Relaxed structures: LaScO3

The crystal structure of LaScO3 was changed from I4/mcm to Pm-3m or Pnma. The composition was held, and the atoms and the lattice relaxed within each structure's symmetry.

LaScO3 (I4/mcm), unstable to distortion according to a learned potential, relaxed in PW91 (SIESTA):
{"group": "I4/mcm", "cell": {"a": 5.718, "c": 8.173}, "sites": [["La", "4b", 0, 0.5, 0.25], ["O", "4a", 0, 0, 0.25], ["O", "8h", 0.1775, 0.3225, 0], ["Sc", "4c", 0, 0, 0]]}

LaScO3 (Pm-3m), unstable to distortion according to a learned potential, relaxed in PBE (VASP):
{"group": "Pm-3m", "cell": {"a": 4.076}, "sites": [["La", "1a", 0, 0, 0], ["O", "3c", 0, 0.5, 0.5], ["Sc", "1b", 0.5, 0.5, 0.5]]}

LaScO3 (Pm-3m), unstable to distortion according to a learned potential, relaxed in PW91 (SIESTA):
{"group": "Pm-3m", "cell": {"a": 4.066}, "sites": [["La", "1a", 0, 0, 0], ["O", "3c", 0, 0.5, 0.5], ["Sc", "1b", 0.5, 0.5, 0.5]]}

LaScO3 (Pnma), relaxed in PBE (VASP):
{"group": "Pnma", "cell": {"a": 5.843, "b": 8.151, "c": 5.7}, "sites": [["La", "4c", 0.0464, 0.75, 0.9879], ["O", "4c", 0.0359, 0.25, 0.6024], ["O", "8d", 0.2028, 0.0545, 0.2029], ["Sc", "4b", 0, 0, 0.5]]}

LaScO3 (Pnma), relaxed in PW91 (SIESTA):
{"group": "Pnma", "cell": {"a": 5.825, "b": 8.136, "c": 5.705}, "sites": [["La", "4c", 0.0439, 0.75, 0.9887], ["O", "4c", 0.0335, 0.25, 0.5979], ["O", "8d", 0.2044, 0.0523, 0.2047], ["Sc", "4b", 0, 0, 0.5]]}
